Relaxed structures: Ga2NAs

In Ga2NAs, one As atom in 8 (site 1 of 2) was replaced by O, P or Se. All runs used one cell of 32 atoms, in which the atoms and the lattice relaxed.

Ga2NAs (P3m1), relaxed in PBE (VASP):
{"group": "P3m1", "cell": {"a": 3.653, "c": 12.032}, "sites": [["As", "1a", 0, 0, 0.0449], ["As", "1c", "2/3", "1/3", 0.3352], ["Ga", "1a", 0, 0, 0.2481], ["Ga", "1a", 0, 0, 0.7477], ["Ga", "1c", "2/3", "1/3", 0.5429], ["Ga", "1c", "2/3", "1/3", 0.9553], ["N", "1a", 0, 0, 0.5845], ["N", "1c", "2/3", "1/3", 0.7914]]}

O substituting for As (site 1 of 2) in Ga2NAs (P3m1), 1 in 8, relaxed in PBE (VASP):
{"group": "P3m1", "cell": {"a": 7.012, "c": 12.377}, "sites": [["As", "1b", "1/3", "2/3", 0.6583], ["As", "3d", 0.0019, 0.5009, 0.9463], ["As", "3d", 0.284, 0.142, 0.656], ["Ga", "1a", 0, 0, 0.243], ["Ga", "1a", 0, 0, 0.8177], ["Ga", "1b", "1/3", "2/3", 0.0447], ["Ga", "1b", "1/3", "2/3", 0.4534], ["Ga", "3d", 0.323, 0.1615, 0.0461], ["Ga", "3d", 0.3319, 0.166, 0.4511], ["Ga", "3d", 0.5015, 0.0029, 0.2499], ["Ga", "3d", 0.5088, 0.0177, 0.745], ["N", "1a", 0, 0, 0.4044], ["N", "1b", "1/3", "2/3", 0.2033], ["N", "3d", 0.0006, 0.5003, 0.41], ["N", "3d", 0.3405, 0.1702, 0.2049], ["O", "1a", 0, 0, 0.0474]]}

P substituting for As (site 1 of 2) in Ga2NAs (P3m1), 1 in 8, relaxed in PBE (VASP):
{"group": "P3m1", "cell": {"a": 7.281, "c": 11.994}, "sites": [["As", "1b", "1/3", "2/3", 0.6634], ["As", "3d", 0.0002, 0.5001, 0.9545], ["As", "3d", 0.3285, 0.1642, 0.6663], ["Ga", "1a", 0, 0, 0.2518], ["Ga", "1a", 0, 0, 0.7624], ["Ga", "1b", "1/3", "2/3", 0.0445], ["Ga", "1b", "1/3", "2/3", 0.456], ["Ga", "3d", 0.3281, 0.1641, 0.0424], ["Ga", "3d", 0.3326, 0.1663, 0.4575], ["Ga", "3d", 0.5001, 0.0002, 0.7516], ["Ga", "3d", 0.5004, 0.0009, 0.2514], ["N", "1a", 0, 0, 0.4153], ["N", "1b", "1/3", "2/3", 0.2087], ["N", "3d", 0.3323, 0.1662, 0.2071], ["N", "3d", 0.5005, 0.001, 0.4153], ["P", "1a", 0, 0, 0.9597]]}

Se substituting for As (site 1 of 2) in Ga2NAs (P3m1), 1 in 8, relaxed in PBE (VASP) (doubtful):
{"group": "P3m1", "cell": {"a": 7.33, "c": 12.097}, "sites": [["As", "1b", "1/3", "2/3", 0.6638], ["As", "3d", 0.0045, 0.5022, 0.9561], ["As", "3d", 0.3401, 0.1701, 0.6651], ["Ga", "1a", 0, 0, 0.2531], ["Ga", "1a", 0, 0, 0.7381], ["Ga", "1b", "1/3", "2/3", 0.0491], ["Ga", "1b", "1/3", "2/3", 0.4555], ["Ga", "3d", 0.0019, 0.5009, 0.2533], ["Ga", "3d", 0.0034, 0.5017, 0.7523], ["Ga", "3d", 0.3339, 0.1669, 0.4559], ["Ga", "3d", 0.3435, 0.1718, 0.0472], ["N", "1a", 0, 0, 0.4158], ["N", "1b", "1/3", "2/3", 0.2108], ["N", "3d", 0.3309, 0.1654, 0.2083], ["N", "3d", 0.5002, 0.0004, 0.4156], ["Se", "1a", 0, 0, 0.9525]]}
